Relaxed structures: GePbCSn

Biaxial strain was applied to GePbCSn in the (0001) plane. Positive strain is tensile. Indices refer to the conventional cell of the ordered crystal (P3m1). The atoms and the rest of the lattice relaxed, so that the only stress is the imposed one.

GePbCSn (P3m1), relaxed in RPBE (SIESTA):
{"group": "P3m1", "cell": {"a": 4.156, "c": 6.96}, "sites": [["C", "1a", 0, 0, 0.3648], ["Ge", "1c", "2/3", "1/3", 0.877], ["Pb", "1c", "2/3", "1/3", 0.467], ["Sn", "1a", 0, 0, 0.0412]]}

GePbCSn (P3m1), -1.5% biaxial strain in the (0001) plane, relaxed in PBEsol (GPAW):
{"group": "P3m1", "cell": {"a": 3.927, "c": 6.789}, "sites": [["C", "1a", 0, 0, 0.3661], ["Ge", "1c", "2/3", "1/3", 0.8709], ["Pb", "1c", "2/3", "1/3", 0.4688], ["Sn", "1a", 0, 0, 0.0442]]}

GePbCSn (P3m1), -1.5% biaxial strain in the (0001) plane, relaxed in RPBE (SIESTA):
{"group": "P3m1", "cell": {"a": 4.094, "c": 7.008}, "sites": [["C", "1a", 0, 0, 0.3643], ["Ge", "1c", "2/3", "1/3", 0.8747], ["Pb", "1c", "2/3", "1/3", 0.4674], ["Sn", "1a", 0, 0, 0.0436]]}

GePbCSn (P3m1), +1.5% biaxial strain in the (0001) plane, relaxed in PBEsol (GPAW):
{"group": "P3m1", "cell": {"a": 4.046, "c": 6.686}, "sites": [["C", "1a", 0, 0, 0.3679], ["Ge", "1c", "2/3", "1/3", 0.8757], ["Pb", "1c", "2/3", "1/3", 0.4666], ["Sn", "1a", 0, 0, 0.0398]]}

GePbCSn (P3m1), +1.5% biaxial strain in the (0001) plane, relaxed in RPBE (SIESTA):
{"group": "P3m1", "cell": {"a": 4.219, "c": 6.919}, "sites": [["C", "1a", 0, 0, 0.3651], ["Ge", "1c", "2/3", "1/3", 0.8794], ["Pb", "1c", "2/3", "1/3", 0.4666], ["Sn", "1a", 0, 0, 0.039]]}

GePbCSn (P3m1), +3% biaxial strain in the (0001) plane, relaxed in PBEsol (GPAW):
{"group": "P3m1", "cell": {"a": 4.106, "c": 6.641}, "sites": [["C", "1a", 0, 0, 0.3683], ["Ge", "1c", "2/3", "1/3", 0.8782], ["Pb", "1c", "2/3", "1/3", 0.4661], ["Sn", "1a", 0, 0, 0.0374]]}

GePbCSn (P3m1), +3% biaxial strain in the (0001) plane, relaxed in RPBE (SIESTA):
{"group": "P3m1", "cell": {"a": 4.281, "c": 6.882}, "sites": [["C", "1a", 0, 0, 0.3651], ["Ge", "1c", "2/3", "1/3", 0.8817], ["Pb", "1c", "2/3", "1/3", 0.466], ["Sn", "1a", 0, 0, 0.0371]]}

GePbCSn (P3m1), +3% biaxial strain in the (0001) plane, other dimensions held, relaxed in PBEsol (GPAW):
{"group": "P3m1", "cell": {"a": 4.106, "c": 6.735}, "sites": [["C", "1a", 0, 0, 0.3669], ["Ge", "1c", "2/3", "1/3", 0.8777], ["Pb", "1c", "2/3", "1/3", 0.4662], ["Sn", "1a", 0, 0, 0.0393]]}

GePbCSn (P3m1), +3% biaxial strain in the (0001) plane, other dimensions held, relaxed in RPBE (SIESTA):
{"group": "P3m1", "cell": {"a": 4.281, "c": 6.959}, "sites": [["C", "1a", 0, 0, 0.3641], ["Ge", "1c", "2/3", "1/3", 0.8812], ["Pb", "1c", "2/3", "1/3", 0.4661], ["Sn", "1a", 0, 0, 0.0386]]}
